Relaxed structures: MgNbFe2

In MgNbFe2, every Fe atom was replaced by Ni, Cu or Rh. Each began in the structure of MgNbFe2, and the atoms and the lattice relaxed within its symmetry.

MgNbFe2 (Fm-3m), spin-polarized, relaxed in r2SCAN (our DFT code):
{"group": "Fm-3m", "cell": {"a": 6.242}, "sites": [["Fe", "8c", 0.25, 0.25, 0.25], ["Mg", "4a", 0, 0, 0], ["Nb", "4b", 0, 0, 0.5]]}

MgNbFe2 (Fm-3m), spin-polarized, relaxed in AM05 (VASP):
{"group": "Fm-3m", "cell": {"a": 5.968}, "sites": [["Fe", "8c", 0.25, 0.25, 0.25], ["Mg", "4a", 0, 0, 0], ["Nb", "4b", 0, 0, 0.5]]}

MgNbFe2 (Fm-3m), spin-polarized, relaxed in HISS (our DFT code):
{"group": "Fm-3m", "cell": {"a": 6.376}, "sites": [["Fe", "8c", 0.25, 0.25, 0.25], ["Mg", "4a", 0, 0, 0], ["Nb", "4b", 0, 0, 0.5]]}

MgNbFe2 (Fm-3m), spin-polarized, relaxed in HSE06 (our DFT code):
{"group": "Fm-3m", "cell": {"a": 6.359}, "sites": [["Fe", "8c", 0.25, 0.25, 0.25], ["Mg", "4a", 0, 0, 0], ["Nb", "4b", 0, 0, 0.5]]}

MgNbNi2 (Fm-3m), relaxed in PBEsol (our DFT code):
{"group": "Fm-3m", "cell": {"a": 6.028}, "sites": [["Mg", "4a", 0, 0, 0], ["Nb", "4b", 0, 0, 0.5], ["Ni", "8c", 0.25, 0.25, 0.25]]}

MgNbNi2 (Fm-3m), relaxed in AM05 (VASP):
{"group": "Fm-3m", "cell": {"a": 6.038}, "sites": [["Mg", "4a", 0, 0, 0], ["Nb", "4b", 0, 0, 0.5], ["Ni", "8c", 0.25, 0.25, 0.25]]}

MgNbNi2 (Fm-3m), relaxed in HISS (our DFT code):
{"group": "Fm-3m", "cell": {"a": 6.026}, "sites": [["Mg", "4a", 0, 0, 0], ["Nb", "4b", 0, 0, 0.5], ["Ni", "8c", 0.25, 0.25, 0.25]]}

MgNbNi2 (Fm-3m), relaxed in HSE06 (our DFT code):
{"group": "Fm-3m", "cell": {"a": 6.045}, "sites": [["Mg", "4a", 0, 0, 0], ["Nb", "4b", 0, 0, 0.5], ["Ni", "8c", 0.25, 0.25, 0.25]]}

MgNbCu2 (Fm-3m), relaxed in PBEsol (our DFT code):
{"group": "Fm-3m", "cell": {"a": 6.152}, "sites": [["Cu", "8c", 0.25, 0.25, 0.25], ["Mg", "4a", 0, 0, 0], ["Nb", "4b", 0, 0, 0.5]]}

MgNbCu2 (Fm-3m), relaxed in AM05 (VASP):
{"group": "Fm-3m", "cell": {"a": 6.163}, "sites": [["Cu", "8c", 0.25, 0.25, 0.25], ["Mg", "4a", 0, 0, 0], ["Nb", "4b", 0, 0, 0.5]]}

MgNbCu2 (Fm-3m), relaxed in HISS (our DFT code):
{"group": "Fm-3m", "cell": {"a": 6.189}, "sites": [["Cu", "8c", 0.25, 0.25, 0.25], ["Mg", "4a", 0, 0, 0], ["Nb", "4b", 0, 0, 0.5]]}

MgNbCu2 (Fm-3m), relaxed in HSE06 (our DFT code):
{"group": "Fm-3m", "cell": {"a": 6.202}, "sites": [["Cu", "8c", 0.25, 0.25, 0.25], ["Mg", "4a", 0, 0, 0], ["Nb", "4b", 0, 0, 0.5]]}

MgNbCu2 (Fm-3m), relaxed in LDA (SIESTA):
{"group": "Fm-3m", "cell": {"a": 6.075}, "sites": [["Cu", "8c", 0.25, 0.25, 0.25], ["Mg", "4a", 0, 0, 0], ["Nb", "4b", 0, 0, 0.5]]}

MgNbRh2 (Fm-3m), relaxed in r2SCAN (our DFT code) (doubtful):
{"group": "Fm-3m", "cell": {"a": 6.258}, "sites": [["Mg", "4a", 0, 0, 0], ["Nb", "4b", 0, 0, 0.5], ["Rh", "8c", 0.25, 0.25, 0.25]]}

MgNbRh2 (Fm-3m), relaxed in PBEsol (our DFT code):
{"group": "Fm-3m", "cell": {"a": 6.225}, "sites": [["Mg", "4a", 0, 0, 0], ["Nb", "4b", 0, 0, 0.5], ["Rh", "8c", 0.25, 0.25, 0.25]]}

MgNbRh2 (Fm-3m), relaxed in AM05 (VASP):
{"group": "Fm-3m", "cell": {"a": 6.23}, "sites": [["Mg", "4a", 0, 0, 0], ["Nb", "4b", 0, 0, 0.5], ["Rh", "8c", 0.25, 0.25, 0.25]]}

MgNbRh2 (Fm-3m), relaxed in HISS (our DFT code):
{"group": "Fm-3m", "cell": {"a": 6.213}, "sites": [["Mg", "4a", 0, 0, 0], ["Nb", "4b", 0, 0, 0.5], ["Rh", "8c", 0.25, 0.25, 0.25]]}

MgNbRh2 (Fm-3m), relaxed in HSE06 (our DFT code):
{"group": "Fm-3m", "cell": {"a": 6.23}, "sites": [["Mg", "4a", 0, 0, 0], ["Nb", "4b", 0, 0, 0.5], ["Rh", "8c", 0.25, 0.25, 0.25]]}

MgNbRh2 (Fm-3m), held on the lattice of MgNbFe2, relaxed in r2SCAN (our DFT code):
{"group": "Fm-3m", "cell": {"a": 6.242}, "sites": [["Mg", "4a", 0, 0, 0], ["Nb", "4b", 0, 0, 0.5], ["Rh", "8c", 0.25, 0.25, 0.25]]}

MgNbRh2 (Fm-3m), held on the lattice of MgNbFe2, relaxed in PBEsol (our DFT code):
{"group": "Fm-3m", "cell": {"a": 5.957}, "sites": [["Mg", "4a", 0, 0, 0], ["Nb", "4b", 0, 0, 0.5], ["Rh", "8c", 0.25, 0.25, 0.25]]}

MgNbRh2 (Fm-3m), held on the lattice of MgNbFe2, relaxed in AM05 (VASP):
{"group": "Fm-3m", "cell": {"a": 5.968}, "sites": [["Mg", "4a", 0, 0, 0], ["Nb", "4b", 0, 0, 0.5], ["Rh", "8c", 0.25, 0.25, 0.25]]}

MgNbRh2 (Fm-3m), held on the lattice of MgNbFe2, relaxed in HISS (our DFT code):
{"group": "Fm-3m", "cell": {"a": 6.376}, "sites": [["Mg", "4a", 0, 0, 0], ["Nb", "4b", 0, 0, 0.5], ["Rh", "8c", 0.25, 0.25, 0.25]]}

MgNbRh2 (Fm-3m), held on the lattice of MgNbFe2, relaxed in HSE06 (our DFT code):
{"group": "Fm-3m", "cell": {"a": 6.359}, "sites": [["Mg", "4a", 0, 0, 0], ["Nb", "4b", 0, 0, 0.5], ["Rh", "8c", 0.25, 0.25, 0.25]]}
